Relaxed structures: MnRh7

In MnRh7, every Rh atom was replaced by Co, Ir or Au. Each began in the structure of MnRh7, and the atoms and the lattice relaxed within its symmetry.

MnRh7 (Fm-3m), spin-polarized, relaxed in PBEsol:
{"group": "Fm-3m", "cell": {"a": 7.533}, "sites": [["Mn", "4a", 0, 0, 0], ["Rh", "4b", 0, 0, 0.5], ["Rh", "24d", 0, 0.25, 0.25]]}

MnRh7 (started in Fm-3m), spin-polarized, relaxed in r2SCAN:
{"group": "I4/mmm", "cell": {"a": 5.373, "c": 7.607}, "sites": [["Mn", "2a", 0, 0, 0], ["Rh", "2b", 0, 0, 0.5], ["Rh", "4c", 0, 0.5, 0], ["Rh", "8f", 0.25, 0.25, 0.25]]}

MnCo7 (P4/mmm), spin-polarized, relaxed in PBEsol:
{"group": "P4/mmm", "cell": {"a": 4.9, "c": 6.941}, "sites": [["Co", "1b", 0, 0, 0.5], ["Co", "1c", 0.5, 0.5, 0], ["Co", "2e", 0, 0.5, 0.5], ["Co", "2f", 0, 0.5, 0], ["Co", "8r", 0.2515, 0.2515, 0.2528], ["Mn", "1a", 0, 0, 0], ["Mn", "1d", 0.5, 0.5, 0.5]]}

MnCo7 (P4/mmm), spin-polarized, relaxed in r2SCAN:
{"group": "P4/mmm", "cell": {"a": 5.015, "c": 7.085}, "sites": [["Co", "1b", 0, 0, 0.5], ["Co", "1c", 0.5, 0.5, 0], ["Co", "2e", 0, 0.5, 0.5], ["Co", "2f", 0, 0.5, 0], ["Co", "8r", 0.2496, 0.2496, 0.2522], ["Mn", "1a", 0, 0, 0], ["Mn", "1d", 0.5, 0.5, 0.5]]}

MnAu7 (I4/mmm), spin-polarized, relaxed in r2SCAN:
{"group": "I4/mmm", "cell": {"a": 5.844, "c": 8.129}, "sites": [["Au", "2b", 0, 0, 0.5], ["Au", "4c", 0, 0.5, 0], ["Au", "8f", 0.25, 0.25, 0.25], ["Mn", "2a", 0, 0, 0]]}

MnAu7 (Fm-3m), held on the lattice of MnRh7, spin-polarized, relaxed in PBEsol:
{"group": "Fm-3m", "cell": {"a": 7.533}, "sites": [["Au", "4b", 0, 0, 0.5], ["Au", "24d", 0, 0.25, 0.25], ["Mn", "4a", 0, 0, 0]]}

MnAu7 (started in Fm-3m), held on the lattice of MnRh7, spin-polarized, relaxed in r2SCAN:
{"group": "I4/mmm", "cell": {"a": 5.373, "c": 7.607}, "sites": [["Au", "2b", 0, 0, 0.5], ["Au", "4c", 0, 0.5, 0], ["Au", "8f", 0.25, 0.25, 0.25], ["Mn", "2a", 0, 0, 0]]}
